Relaxed structures from a DFT study of Sn on Sc's site in Sc2O3 (Ia-3)

They can include metastable forms and reference structures, such as a clean host or a free molecule. Learned potentials proposed many of the starting structures, and made any amorphous part.

A periodic cell (O48Sc31Sn, charge +1), relaxed in r2SCAN:
80
Lattice="0 0 -9.8336 0 9.8336 0 9.8336 0 0" pbc="T T T"
Sc 2.468 2.816 -9.821
O 3.526 1.29 -8.896
O 6.313 3.63 -8.896
O 1.392 6.217 -8.891
O 8.467 8.565 -8.942
O 8.938 1.364 -8.567
O 5.854 6.315 -8.551
O 0.939 3.528 -8.546
O 3.959 8.439 -8.548
O 1.268 8.938 -8.471
O 6.215 0.944 -8.444
O 3.627 3.978 -8.443
O 8.544 5.875 -8.44
Sc 4.918 2.461 -7.723
Sc 0.002 7.349 -7.715
Sc 2.814 0.016 -7.365
Sc 2.111 4.919 -7.374
Sc 7.024 4.923 -7.373
Sc 7.711 9.831 -7.353
Sc 0.013 2.471 -7.02
Sc 4.907 7.37 -7.026
O 1.288 0.94 -6.307
O 8.548 3.979 -6.316
O 3.623 5.858 -6.308
O 6.202 8.893 -6.317
O 3.977 1.394 -6.207
O 5.856 3.527 -6.21
O 0.937 6.314 -6.204
O 8.888 8.441 -6.219
O 8.438 1.287 -5.877
O 1.393 3.628 -5.858
O 6.306 6.208 -5.861
O 3.517 8.55 -5.859
Sc -0.001 -0.001 -4.919
Sc 4.916 0 -4.92
Sc 2.46 2.113 -4.916
Sc 7.369 2.808 -4.927
Sc -0.001 4.916 -4.918
Sc 4.917 4.918 -4.919
Sc 2.462 7.025 -4.912
Sc 7.371 7.72 -4.921
O 6.314 1.284 -3.98
O 3.528 3.626 -3.978
O 8.439 6.204 -3.982
O 1.394 8.546 -3.961
O 0.943 1.392 -3.619
O 8.893 3.519 -3.633
O 3.974 6.305 -3.627
O 5.853 8.44 -3.633
O 3.631 0.94 -3.523
O 6.207 3.974 -3.53
O 1.284 5.856 -3.521
O 8.542 8.894 -3.531
Sc 4.924 2.462 -2.81
Sc 9.816 7.363 -2.82
Sc 2.12 0.004 -2.487
Sc 2.805 4.907 -2.466
Sc 7.719 4.915 -2.464
Sc 7.015 9.817 -2.473
Sc 9.83 2.483 -2.124
Sc 4.915 7.372 -2.117
O 8.563 0.894 -1.368
O 1.285 3.959 -1.396
O 6.202 5.854 -1.396
O 3.615 8.888 -1.395
O 5.873 1.394 -1.289
O 3.977 3.519 -1.286
O 8.894 6.305 -1.293
O 0.894 8.469 -1.272
O 1.364 1.267 -0.897
O 8.44 3.616 -0.948
O 3.519 6.202 -0.943
O 6.304 8.543 -0.942
Sc 4.915 0 -0.003
Sn 9.832 -0.001 -0.002
Sc 7.349 2.121 0.001
Sc 4.917 4.916 -0.001
Sc 9.832 4.916 -0.001
Sc 7.364 7.015 -0.019
Sc 2.483 7.712 -0.006

A periodic cell (O48Sc31Sn, charge -1), relaxed in r2SCAN:
80
Lattice="0 0 -9.8336 0 9.8336 0 9.8336 0 0" pbc="T T T"
Sc 7.367 7.001 -9.807
Sc 2.51 7.674 -9.807
Sc 4.941 9.829 -9.828
O 3.505 1.271 -8.899
O 6.295 3.626 -8.9
O 1.412 6.174 -8.88
O 0.946 3.494 -8.566
O 8.209 8.398 -8.605
O 8.804 1.432 -8.55
O 3.625 3.96 -8.456
O 5.839 6.273 -8.537
O 4.026 8.441 -8.532
O 6.183 0.956 -8.434
O 8.554 5.784 -8.439
O 1.298 8.792 -8.397
Sc 4.903 2.445 -7.73
Sc 9.8 7.354 -7.678
Sc 2.112 4.893 -7.391
Sc 7.022 4.895 -7.379
Sc 2.793 9.808 -7.392
Sc 7.682 0.028 -7.331
Sc 9.815 2.444 -7.054
Sc 4.94 7.371 -7.018
O 1.279 0.938 -6.341
O 8.539 3.967 -6.308
O 3.638 5.841 -6.322
O 6.199 8.896 -6.276
O 3.969 1.38 -6.218
O 5.849 3.514 -6.203
O 0.942 6.286 -6.209
O 8.917 8.439 -6.127
O 1.387 3.615 -5.876
O 6.328 6.2 -5.851
O 3.534 8.531 -5.868
O 8.45 1.304 -5.821
Sc 0.005 0.007 -4.903
Sc 2.453 2.105 -4.94
Sc 7.38 2.816 -4.902
Sc 0.003 4.909 -4.936
Sc 4.925 4.917 -4.919
Sc 2.464 7.013 -4.94
Sc 7.391 7.729 -4.895
Sc 4.906 9.829 -4.925
O 1.403 8.545 -4.053
O 6.281 1.297 -4.006
O 3.522 3.632 -3.993
O 8.452 6.204 -3.988
O 0.963 1.402 -3.662
O 8.905 3.558 -3.643
O 1.306 5.829 -3.564
O 3.993 6.318 -3.633
O 5.856 8.444 -3.633
O 3.634 0.936 -3.548
O 6.21 3.985 -3.516
O 8.56 8.897 -3.483
Sc 4.906 2.456 -2.822
Sc 0.039 7.357 -2.834
Sc 7.01 0.029 -2.48
Sc 2.823 4.933 -2.462
Sc 7.74 4.941 -2.452
Sc 2.165 9.79 -2.48
Sc 0.038 2.503 -2.16
Sc 4.95 7.384 -2.106
O 8.405 1.229 -1.633
O 1.312 4.017 -1.393
O 6.212 5.848 -1.391
O 1.243 8.198 -1.442
O 3.718 8.911 -1.396
O 5.795 1.397 -1.289
O 3.977 3.527 -1.304
O 8.908 6.355 -1.283
O 1.445 1.288 -1.043
O 8.447 3.709 -0.926
O 3.569 6.192 -0.938
O 6.365 8.552 -0.938
Sn 9.681 9.677 -0.159
Sc 7.363 2.16 -0.043
Sc 2.452 2.782 -0.029
Sc 0.016 4.932 -0.005
Sc 4.919 4.899 -0.006

A periodic cell (O48Sc31Sn, atomic moments summing to 0.8 μB), relaxed in r2SCAN:
80
Lattice="0 0 -9.8336 0 9.8336 0 9.8336 0 0" pbc="T T T"
Sc 7.363 7.012 -9.83
Sc 2.489 7.693 -9.825
O 3.506 1.284 -8.898
O 6.296 3.634 -8.897
O 1.394 6.185 -8.893
O 8.386 8.516 -8.827
O 0.937 3.509 -8.55
O 8.822 1.447 -8.519
O 5.847 6.301 -8.542
O 3.998 8.436 -8.544
O 6.184 0.941 -8.44
O 3.626 3.98 -8.444
O 8.539 5.836 -8.44
O 1.315 8.822 -8.389
Sc 4.905 2.455 -7.73
Sc 9.821 7.344 -7.696
Sc 2.106 4.907 -7.379
Sc 7.016 4.913 -7.374
Sc 2.82 9.825 -7.368
Sc 7.692 0.01 -7.346
Sc 9.826 2.468 -7.015
Sc 4.921 7.372 -7.02
O 1.284 0.937 -6.329
O 8.539 3.986 -6.305
O 3.627 5.851 -6.314
O 6.199 8.895 -6.299
O 3.979 1.39 -6.21
O 5.848 3.521 -6.209
O 0.936 6.297 -6.201
O 8.89 8.436 -6.188
O 1.39 3.627 -5.856
O 6.311 6.206 -5.851
O 3.531 8.539 -5.851
O 8.435 1.293 -5.838
Sc 4.915 -0.001 -4.919
Sc 9.832 0 -4.92
Sc 2.455 2.106 -4.931
Sc 7.37 2.816 -4.915
Sc 4.915 4.917 -4.918
Sc 9.832 4.916 -4.92
Sc 2.461 7.018 -4.923
Sc 7.377 7.727 -4.908
O 6.3 1.294 -3.987
O 3.519 3.627 -3.987
O 8.441 6.206 -3.982
O 1.395 8.541 -4
O 0.941 1.395 -3.651
O 8.895 3.536 -3.637
O 3.983 6.312 -3.63
O 5.853 8.443 -3.629
O 3.632 0.938 -3.539
O 6.204 3.982 -3.524
O 1.292 5.847 -3.534
O 8.547 8.896 -3.511
Sc 4.91 2.462 -2.818
Sc 0.006 7.365 -2.823
Sc 7.012 0.007 -2.471
Sc 2.816 4.921 -2.464
Sc 7.724 4.925 -2.459
Sc 2.14 9.822 -2.492
Sc 0.01 2.489 -2.142
Sc 4.926 7.378 -2.109
O 8.516 1.011 -1.449
O 1.292 3.997 -1.399
O 6.205 5.853 -1.394
O 3.647 8.892 -1.397
O 5.834 1.397 -1.295
O 3.984 3.531 -1.296
O 8.893 6.324 -1.289
O 1.008 8.387 -1.319
O 1.447 1.317 -1.012
O 8.436 3.648 -0.945
O 3.535 6.199 -0.94
O 6.324 8.548 -0.941
Sn -0.001 0 -0.003
Sc 4.916 0 -0.002
Sc 7.342 2.14 -0.014
Sc 2.468 2.821 -0.008
Sc -0.001 4.916 -0.003
Sc 4.915 4.916 -0.003

A periodic cell (O48Sc31Sn, charge +1), relaxed in r2SCAN:
80
Lattice="0 0 -9.8336 0 9.8336 0 9.8336 0 0" pbc="T T T"
O 3.476 1.273 -8.871
O 6.311 3.633 -8.897
O 1.388 6.216 -8.895
O 8.457 8.548 -8.896
O 8.895 1.394 -8.549
O 0.937 3.529 -8.549
O 5.846 6.324 -8.546
O 3.961 8.475 -8.518
O 6.197 0.943 -8.448
O 3.629 3.973 -8.448
O 8.539 5.859 -8.437
O 1.314 8.917 -8.42
Sc 4.937 2.483 -7.735
Sc 9.823 7.36 -7.72
Sc 7.724 0 -7.379
Sc 2.11 4.917 -7.378
Sc 7.026 4.916 -7.378
Sn 2.802 9.832 -7.377
Sc 9.82 2.475 -7.037
Sc 4.935 7.351 -7.018
O 1.312 0.918 -6.336
O 8.539 3.976 -6.315
O 3.628 5.859 -6.308
O 6.197 8.89 -6.309
O 3.959 1.359 -6.238
O 5.845 3.512 -6.207
O 0.936 6.305 -6.206
O 8.893 8.44 -6.206
O 8.458 1.285 -5.859
O 1.387 3.618 -5.86
O 6.311 6.2 -5.859
O 3.475 8.56 -5.885
Sc 2.454 2.125 -4.892
Sc 7.38 2.804 -4.92
Sc 4.916 4.917 -4.916
Sc 9.829 4.912 -4.916
Sc 2.443 7.012 -4.91
Sc 7.38 7.718 -4.918
Sc 4.939 9.829 -4.896
Sc 9.824 9.818 -4.906
O 6.308 1.281 -3.984
O 3.524 3.627 -3.981
O 8.442 6.206 -3.978
O 1.393 8.542 -3.973
O 0.942 1.396 -3.645
O 8.892 3.521 -3.633
O 3.975 6.31 -3.631
O 5.853 8.442 -3.633
O 3.634 0.943 -3.531
O 6.204 3.973 -3.529
O 1.288 5.852 -3.526
O 8.545 8.894 -3.526
Sc 4.92 2.464 -2.806
Sc 9.832 7.369 -2.805
Sc 2.113 0.002 -2.462
Sc 7.032 0 -2.459
Sc 2.807 4.915 -2.461
Sc 7.721 4.918 -2.461
Sc 0 2.465 -2.116
Sc 4.919 7.372 -2.115
O 8.546 0.941 -1.397
O 1.286 3.983 -1.395
O 6.203 5.861 -1.393
O 3.631 8.893 -1.39
O 5.853 1.395 -1.288
O 3.976 3.524 -1.288
O 8.893 6.311 -1.288
O 0.943 8.44 -1.277
O 1.392 1.29 -0.947
O 8.442 3.629 -0.945
O 3.524 6.206 -0.942
O 6.31 8.55 -0.937
Sc 4.941 0.005 -0.026
Sc 9.823 0.015 -0.015
Sc 7.382 2.115 -0.002
Sc 2.441 2.822 -0.013
Sc 4.918 4.919 -0.004
Sc 9.828 4.921 -0.002
Sc 7.381 7.028 -0.002
Sc 2.455 7.709 -0.03

A periodic cell (O48Sc31Sn, charge -1), relaxed in r2SCAN:
80
Lattice="0 0 -9.8336 0 9.8336 0 9.8336 0 0" pbc="T T T"
Sc 7.373 2.086 -9.826
Sc 0.007 4.895 -9.832
Sc 4.919 4.91 -9.826
O 3.675 1.383 -9.074
O 6.319 3.611 -8.894
O 1.398 6.15 -8.907
O 8.377 8.521 -8.89
O 4.045 8.294 -8.641
O 1.159 8.746 -8.575
O 8.908 1.376 -8.545
O 0.941 3.502 -8.536
O 8.544 5.818 -8.454
O 5.879 6.276 -8.535
O 6.224 0.918 -8.433
O 3.632 3.994 -8.436
Sc 4.931 2.45 -7.738
Sc 9.797 7.334 -7.734
Sc 2.112 4.912 -7.369
Sc 7.015 4.913 -7.372
Sn 2.724 9.829 -7.375
Sc 7.733 9.827 -7.372
Sc 9.796 2.489 -7.009
Sc 4.929 7.375 -7.004
O 8.546 4.007 -6.29
O 3.631 5.836 -6.305
O 6.226 8.905 -6.308
O 1.158 1.073 -6.169
O 5.879 3.552 -6.207
O 0.94 6.322 -6.205
O 8.909 8.447 -6.197
O 4.048 1.528 -6.102
O 8.374 1.303 -5.855
O 1.4 3.672 -5.834
O 6.317 6.212 -5.848
O 3.679 8.437 -5.67
Sc 4.934 0.021 -4.907
Sc 9.795 0.032 -4.878
Sc 2.452 2.138 -4.882
Sc 7.367 2.824 -4.908
Sc 0.007 4.926 -4.911
Sc 4.918 4.914 -4.914
Sc 2.47 7.009 -4.9
Sc 7.373 7.736 -4.915
O 3.528 3.642 -3.96
O 8.434 6.204 -3.979
O 1.38 8.554 -4.013
O 6.33 1.303 -3.948
O 0.935 1.39 -3.559
O 8.906 3.523 -3.618
O 3.991 6.289 -3.613
O 5.873 8.441 -3.617
O 3.63 0.949 -3.492
O 6.209 3.983 -3.517
O 1.291 5.856 -3.51
O 8.533 8.892 -3.509
Sc 4.922 2.454 -2.796
Sc 0 7.376 -2.828
Sc 2.818 4.911 -2.455
Sc 7.736 4.91 -2.455
Sc 2.105 9.829 -2.454
Sc 7.016 9.829 -2.453
Sc 9.832 2.447 -2.079
Sc 4.923 7.369 -2.113
O 8.533 0.931 -1.401
O 1.291 3.968 -1.4
O 6.209 5.837 -1.394
O 3.628 8.875 -1.413
O 5.872 1.383 -1.29
O 3.992 3.534 -1.295
O 8.905 6.297 -1.293
O 0.932 8.437 -1.349
O 6.33 8.519 -0.96
O 1.38 1.272 -0.896
O 8.433 3.617 -0.93
O 3.53 6.179 -0.949
Sc 2.475 2.815 -0.007
Sc 7.367 6.999 -0.004
Sc 2.452 7.684 -0.029
Sc 4.934 9.8 -0.003
Sc 9.797 9.792 -0.031

A periodic cell (O48Sc31Sn, atomic moments summing to 0.9 μB), relaxed in r2SCAN:
80
Lattice="0 0 -9.8336 0 9.8336 0 9.8336 0 0" pbc="T T T"
Sc 7.378 2.098 -9.829
Sc 0.002 4.906 -9.831
Sc 4.919 4.913 -9.832
O 3.578 1.321 -8.965
O 6.319 3.623 -8.895
O 1.392 6.184 -8.898
O 8.421 8.531 -8.892
O 4.001 8.382 -8.575
O 8.902 1.384 -8.544
O 0.94 3.515 -8.538
O 5.864 6.297 -8.538
O 1.238 8.838 -8.487
O 6.214 0.928 -8.437
O 3.632 3.985 -8.439
O 8.544 5.837 -8.443
Sc 4.937 2.467 -7.737
Sc 9.813 7.346 -7.723
Sc 2.112 4.912 -7.37
Sc 7.021 4.913 -7.371
Sn 2.774 9.828 -7.373
Sc 7.732 9.827 -7.371
Sc 9.813 2.476 -7.018
Sc 4.936 7.357 -7.007
O 1.238 0.98 -6.256
O 8.544 3.988 -6.302
O 3.632 5.843 -6.301
O 6.213 8.893 -6.305
O 4.003 1.441 -6.169
O 5.864 3.529 -6.206
O 0.939 6.309 -6.202
O 8.901 8.437 -6.198
O 8.419 1.292 -5.852
O 1.392 3.638 -5.843
O 6.316 6.202 -5.847
O 3.575 8.504 -5.781
Sc 4.937 0.004 -4.896
Sc 9.809 0.003 -4.89
Sc 2.453 2.126 -4.883
Sc 7.375 2.813 -4.91
Sc 0.002 4.916 -4.912
Sc 4.919 4.911 -4.911
Sc 2.459 7.006 -4.9
Sc 7.378 7.725 -4.912
O 6.322 1.292 -3.964
O 3.526 3.631 -3.969
O 8.44 6.201 -3.976
O 1.386 8.544 -3.988
O 0.936 1.39 -3.601
O 8.902 3.519 -3.622
O 3.986 6.297 -3.619
O 5.864 8.437 -3.62
O 3.631 0.942 -3.508
O 6.209 3.976 -3.519
O 1.291 5.849 -3.515
O 8.541 8.89 -3.512
Sc 4.922 2.456 -2.801
Sc 0 7.369 -2.813
Sc 2.816 4.911 -2.454
Sc 7.732 4.91 -2.456
Sc 2.108 9.829 -2.454
Sc 7.023 9.83 -2.454
Sc 0 2.454 -2.095
Sc 4.922 7.368 -2.108
O 8.541 0.933 -1.395
O 1.291 3.972 -1.394
O 6.209 5.845 -1.391
O 3.631 8.883 -1.4
O 5.864 1.388 -1.288
O 3.986 3.525 -1.29
O 8.901 6.301 -1.288
O 0.936 8.434 -1.308
O 1.387 1.281 -0.919
O 8.439 3.62 -0.933
O 3.527 6.192 -0.941
O 6.322 8.531 -0.945
Sc 2.461 2.819 -0.006
Sc 7.375 7.01 -0.001
Sc 2.452 7.696 -0.028
Sc 4.938 9.82 -0.014
Sc 9.811 9.821 -0.019

A periodic cell (O96Sc63Sn, charge +1), relaxed in r2SCAN:
160
Lattice="-9.8336 -9.8336 0 -9.8336 0 -9.8336 0 -9.8336 -9.8336" pbc="T T T"
O -11.204 -11.107 -18.766
O -13.811 -13.354 -18.384
O -16.041 -15.686 -18.273
Sc -12.646 -14.748 -17.207
Sc -11.953 -9.836 -17.177
Sc -14.757 -12.295 -16.859
Sc -9.816 -7.363 -16.844
O -16.043 -13.809 -16.144
O -10.779 -11.233 -16.056
O -13.462 -10.771 -16.146
O -8.542 -8.896 -16.145
O -15.686 -18.273 -16.041
O -13.81 -16.144 -16.042
O -18.273 -16.041 -15.687
O -13.362 -13.461 -15.69
O -11.228 -8.545 -15.707
Sc -12.295 -16.859 -14.756
Sc -14.753 -14.753 -14.753
Sc -17.207 -12.646 -14.748
Sc -12.296 -11.948 -14.747
Sc -9.832 -9.839 -14.749
Sc -7.372 -7.728 -14.743
O -13.354 -18.384 -13.81
O -16.144 -16.042 -13.81
O -11.229 -13.464 -13.813
O -8.442 -11.124 -13.814
O -13.355 -8.544 -13.816
O -10.771 -16.146 -13.462
O -15.689 -13.361 -13.461
O -13.814 -11.23 -13.465
O -8.898 -8.445 -13.466
O -10.772 -6.312 -13.465
O -13.461 -15.69 -13.362
O -18.384 -13.81 -13.353
O -8.544 -13.816 -13.355
O -11.124 -10.773 -13.363
O -6.203 -8.895 -13.355
Sc -14.747 -17.207 -12.645
Sc -9.833 -12.293 -12.644
Sc -16.859 -14.756 -12.295
Sc -11.948 -14.746 -12.296
Sc -2.822 -9.852 -12.304
Sc -12.643 -9.833 -12.294
Sc -7.726 -9.835 -12.29
Sc -11.939 -4.923 -12.295
Sc -9.836 -17.176 -11.953
Sc -14.746 -12.295 -11.948
Sc -4.923 -12.295 -11.939
Sc -9.833 -7.377 -11.942
O -11.107 -18.766 -11.203
O -8.545 -15.707 -11.228
O -13.465 -13.814 -11.229
O -16.056 -10.779 -11.233
O -6.201 -10.769 -11.223
O -11.123 -8.894 -11.228
O -8.544 -5.854 -11.225
O -10.773 -13.363 -11.123
O -18.767 -11.203 -11.107
O -8.895 -11.228 -11.123
O -13.813 -8.443 -11.124
O -3.96 -8.439 -11.122
O -5.851 -6.312 -11.123
O -10.771 -3.521 -11.125
O -11.233 -16.056 -10.78
O -16.146 -13.462 -10.771
O -6.312 -13.464 -10.772
O -13.363 -11.124 -10.773
O -3.522 -11.125 -10.771
O -8.439 -8.544 -10.773
O -11.222 -6.202 -10.77
Sc -12.304 -2.822 -9.851
Sc -7.363 -16.844 -9.817
Sc -9.839 -14.749 -9.832
Sc -12.293 -12.643 -9.832
Sc -17.177 -11.953 -9.836
Sc -7.377 -11.941 -9.832
Sc -14.749 -9.832 -9.839
Sc -9.834 -9.834 -9.834
Sc -4.918 -9.835 -9.828
Sc -12.29 -7.726 -9.835
Sc -2.491 -7.714 -9.831
Sc -7.374 -7.024 -9.835
Sc -9.829 -4.918 -9.836
Sc -4.917 -4.917 -9.834
O -8.445 -13.466 -8.898
O -11.229 -11.123 -8.895
O -16.145 -8.542 -8.896
O -6.304 -8.543 -8.894
O -13.355 -6.203 -8.895
O -3.521 -6.205 -8.896
O -8.435 -3.611 -8.888
O -0.901 -8.464 -8.56
O -8.897 -16.146 -8.542
O -13.817 -13.355 -8.544
O -15.707 -11.228 -8.545
O -5.855 -11.225 -8.544
O -10.773 -8.439 -8.544
O -8.895 -6.304 -8.544
O -8.56 -0.901 -8.464
O -11.124 -13.813 -8.442
O -8.544 -10.773 -8.439
O -13.466 -8.898 -8.444
O -3.612 -8.888 -8.434
O -6.203 -5.853 -8.438
O -11.123 -3.96 -8.439
Sc -9.835 -12.29 -7.726
Sc -14.744 -7.372 -7.728
Sc -4.921 -7.371 -7.72
Sc -9.831 -2.491 -7.714
Sc -7.728 -14.744 -7.372
Sc -16.845 -9.815 -7.363
Sc -11.942 -9.832 -7.377
Sc -7.024 -9.834 -7.374
Sc -7.72 -4.921 -7.372
Sc -2.808 -4.911 -7.372
Sc -9.834 -7.374 -7.024
Sc -4.92 -2.46 -7.022
O -13.465 -10.772 -6.312
O -8.544 -8.894 -6.304
O -11.123 -5.851 -6.312
O -1.283 -5.857 -6.314
O -6.206 -3.978 -6.305
O -8.895 -13.355 -6.203
O -10.77 -11.222 -6.202
O -5.853 -8.437 -6.202
O -3.978 -6.306 -6.206
O -8.896 -3.521 -6.205
O -6.312 -11.123 -5.851
O -11.225 -8.543 -5.854
O -8.438 -6.203 -5.854
O -3.523 -3.625 -5.858
O -6.314 -1.283 -5.858
Sc -12.296 -11.939 -4.924
Sc -9.835 -9.828 -4.918
Sc -4.917 -9.834 -4.917
Sc -7.371 -7.719 -4.92
Sc -2.46 -7.022 -4.92
Sc -9.834 -4.917 -4.917
Sc -4.914 -4.914 -4.914
Sc 0 -4.917 -4.917
Sc -7.372 -2.808 -4.912
Sc -4.917 0 -4.917
O -8.439 -11.122 -3.96
O -6.305 -6.206 -3.978
O -1.394 -3.626 -3.981
O -8.888 -8.435 -3.612
O -5.857 -3.523 -3.625
O -3.981 -1.394 -3.627
O -11.125 -10.771 -3.522
O -6.205 -8.896 -3.521
O -3.625 -5.858 -3.523
Sc -9.851 -12.304 -2.823
Sc -4.911 -7.372 -2.808
Sc -7.714 -9.831 -2.491
Sc -7.021 -4.92 -2.461
O -3.626 -3.981 -1.394
O -5.857 -6.313 -1.284
O -8.464 -8.561 -0.901
Sc -4.917 -4.917 0
Sn 0 0 0

A periodic cell (O96Sc63Sn, charge -1), relaxed in r2SCAN:
160
Lattice="-9.8336 -9.8336 0 -9.8336 0 -9.8336 0 -9.8336 -9.8336" pbc="T T T"
O -13.836 -13.389 -18.369
O -11.48 -11.283 -18.418
O -16.045 -15.702 -18.279
Sc -12.648 -14.763 -17.203
Sc -11.985 -9.807 -17.16
Sc -14.73 -12.286 -16.85
Sc -9.848 -7.39 -16.885
O -8.553 -8.893 -16.153
O -16.027 -13.813 -16.147
O -13.468 -10.76 -16.097
O -15.701 -18.279 -16.045
O -13.813 -16.148 -16.027
O -10.736 -11.22 -15.951
O -18.278 -16.045 -15.702
O -13.341 -13.455 -15.679
O -11.211 -8.524 -15.654
Sc -17.203 -12.649 -14.763
Sc -4.929 -9.832 -14.758
Sc -7.377 -7.72 -14.758
Sc -12.285 -16.85 -14.73
Sc -14.743 -14.744 -14.743
Sc -9.829 -14.736 -14.746
Sc -12.276 -11.927 -14.726
Sc -14.746 -9.829 -14.735
Sc -9.825 -9.819 -14.732
O -13.388 -18.369 -13.836
O -16.147 -16.028 -13.813
O -11.215 -13.441 -13.799
O -8.421 -11.11 -13.795
O -13.348 -8.534 -13.805
O -10.76 -16.098 -13.468
O -15.678 -13.342 -13.454
O -8.88 -8.422 -13.452
O -10.767 -6.306 -13.457
O -18.369 -13.836 -13.389
O -13.799 -11.216 -13.441
O -6.211 -8.891 -13.362
O -13.454 -15.679 -13.342
O -8.534 -13.806 -13.348
O -11.109 -10.753 -13.319
Sc -14.761 -17.203 -12.649
Sc -9.818 -12.276 -12.633
Sc -16.85 -14.73 -12.286
Sc -11.926 -14.725 -12.276
Sc -12.633 -9.819 -12.276
Sc -7.715 -9.823 -12.28
Sc -2.829 -9.808 -12.314
Sc -11.933 -4.905 -12.287
Sc -9.806 -17.161 -11.985
Sc -14.725 -12.276 -11.927
Sc -4.904 -12.287 -11.934
Sc -9.823 -7.364 -11.934
O -11.283 -18.417 -11.479
O -18.416 -11.481 -11.285
O -8.524 -15.654 -11.211
O -13.441 -13.8 -11.215
O -6.196 -10.772 -11.222
O -15.95 -10.736 -11.221
O -11.108 -8.882 -11.214
O -8.535 -5.847 -11.229
O -10.753 -13.319 -11.109
O -8.882 -11.214 -11.109
O -13.794 -8.422 -11.11
O -4.052 -8.445 -11.118
O -5.85 -6.295 -11.124
O -10.771 -3.505 -11.117
O -16.096 -13.468 -10.759
O -6.305 -13.456 -10.767
O -13.319 -11.11 -10.754
O -3.503 -11.117 -10.772
O -8.43 -8.535 -10.764
O -11.221 -6.197 -10.773
O -11.219 -15.95 -10.736
Sc -2.475 -7.675 -9.873
Sc -7.389 -16.885 -9.849
Sc -14.735 -14.746 -9.829
Sc -9.818 -14.732 -9.825
Sc -12.276 -12.633 -9.818
Sc -17.161 -11.986 -9.806
Sc -7.363 -11.935 -9.823
Sc -14.732 -9.826 -9.819
Sc -9.823 -9.823 -9.823
Sc -4.903 -9.832 -9.822
Sc -12.279 -7.716 -9.823
Sc -7.367 -7.013 -9.831
Sc -14.758 -4.929 -9.832
Sc -9.822 -4.904 -9.832
Sc -12.312 -2.831 -9.807
O -8.422 -13.451 -8.88
O -11.214 -11.108 -8.883
O -16.153 -8.553 -8.892
O -6.318 -8.542 -8.889
O -13.362 -6.212 -8.891
O -3.526 -6.19 -8.889
O -8.434 -3.653 -8.878
O -8.892 -16.154 -8.553
O -1.013 -8.423 -8.56
O -13.805 -13.349 -8.534
O -15.654 -11.212 -8.524
O -5.846 -11.23 -8.536
O -10.764 -8.432 -8.535
O -8.888 -6.319 -8.541
O -11.11 -13.794 -8.421
O -8.534 -10.765 -8.432
O -13.451 -8.881 -8.422
O -3.651 -8.878 -8.433
O -6.2 -5.847 -8.437
O -11.118 -4.054 -8.445
O -8.56 -1.016 -8.421
Sc -9.822 -12.28 -7.716
Sc -14.758 -7.378 -7.72
Sc -4.919 -7.371 -7.723
Sc -9.873 -2.476 -7.675
Sc -7.72 -14.758 -7.378
Sc -16.885 -9.849 -7.39
Sc -11.934 -9.824 -7.363
Sc -7.013 -9.831 -7.367
Sc -7.723 -4.919 -7.371
Sc -2.803 -4.908 -7.37
Sc -9.831 -7.367 -7.013
Sc -4.908 -2.453 -7.01
O -13.456 -10.768 -6.305
O -8.541 -8.889 -6.319
O -11.123 -5.851 -6.295
O -1.287 -5.857 -6.318
O -6.202 -3.976 -6.303
O -8.891 -13.363 -6.211
O -10.772 -11.222 -6.197
O -5.847 -8.437 -6.201
O -3.976 -6.304 -6.202
O -8.889 -3.526 -6.19
O -6.295 -11.124 -5.851
O -6.317 -1.288 -5.858
O -11.229 -8.536 -5.847
O -8.437 -6.201 -5.848
O -3.515 -3.624 -5.847
Sc -9.832 -14.758 -4.929
Sc -12.286 -11.934 -4.905
Sc -9.832 -9.823 -4.904
Sc -7.371 -7.724 -4.918
Sc -2.452 -7.01 -4.908
Sc -4.91 -4.911 -4.911
Sc -7.37 -2.803 -4.908
O -8.444 -11.118 -4.054
O -6.304 -6.202 -3.976
O -1.39 -3.636 -3.989
O -8.878 -8.434 -3.652
O -5.846 -3.516 -3.623
O -3.989 -1.391 -3.636
O -11.116 -10.772 -3.505
O -6.19 -8.889 -3.526
O -3.623 -5.848 -3.516
Sc -9.807 -12.313 -2.83
Sc -4.908 -7.371 -2.803
Sc -7.675 -9.873 -2.474
Sc -7.01 -4.909 -2.453
O -3.636 -3.989 -1.391
O -5.857 -6.318 -1.287
O -8.421 -8.56 -1.014
Sn -0.172 -0.17 -0.169
